Crystal record: MgCd2BeTe4 (Cm)

MgCd2BeTe4 was built from MgCd2ZnTe4 (Cm; itself made from CdTe by substitution) by replacing Zn by Be.

How was it computed?
Structure relaxed by PBE in the program VASP. Also run on that structure: the hybrid PBE0@PBE (GPAW). Relaxed separately: the machine-learned potential MACE-MPA-0+D3(BJ).

Computing times, on virtual CPUs of a shared server
Method | k-points | One run
PBE (VASP) | 6×6×3 | not given
GLLB-SC (GPAW) | 6×6×3 | 4 min on 2 CPUs
PBE0@PBE (GPAW) | 3×3×2 | 2.8 min on 2 CPUs
MACE-MPA-0+D3(BJ) | n/a | under 1 s on 1 CPU
One run is the wall time to compute the 8-atom cell from scratch, at fixed geometry with those k-points, plus any analysis of its bands, orbitals and charges, which differs between methods.

Spin-orbit coupling is left out of the properties listed below, though the crystal holds Te.

Where are the atoms?
The crystal is monoclinic (Cm). Its primitive cell in extended XYZ format, in Å:
8
Lattice="-7.4399 -2.2301 -0.0359 -7.4399 2.2301 -0.0359 1.3158 0 -7.7268" pbc="T T T"
Mg -10.855 0 -1.987
Be -2.747 0 -5.79
Cd -13.472 0 -7.701
Cd -6.805 0 -3.978
Te -10.7 0 -7.067
Te -8.107 0 -1.484
Te -3.975 0 -3.617
Te -0.328 0 -5.384

Mg has 4 Te at 2.79 to 2.89 Å; Be has 4 Te at 2.45 to 2.60 Å; Cd has 4 Te at 2.81 to 2.85 Å.

What does the calculation predict?
Property | Method and value
Band gap (eV) | PBE gives 1.28, PBE0@PBE gives 2.73
Formation energy (eV/atom) | PBE gives −0.490, MACE-MPA-0+D3(BJ) gives −0.400
Volume per atom (Å³) | PBE gives 32.08, MACE-MPA-0+D3(BJ) gives 30.98
Bulk modulus (GPa) | MACE-MPA-0+D3(BJ) gives 46
Harmonic-mean electron mass (m_e) | PBE gives 0.115
Harmonic-mean hole mass (m_e) | PBE gives 0.26

In PBE the gap is direct; the valence edge is mainly Te p; the conduction edge is mainly Te s and Cd s.

What is known of its stability?
At 0 K, MACE-MPA-0+D3(BJ) finds no imaginary vibration in a supercell of 64 atoms.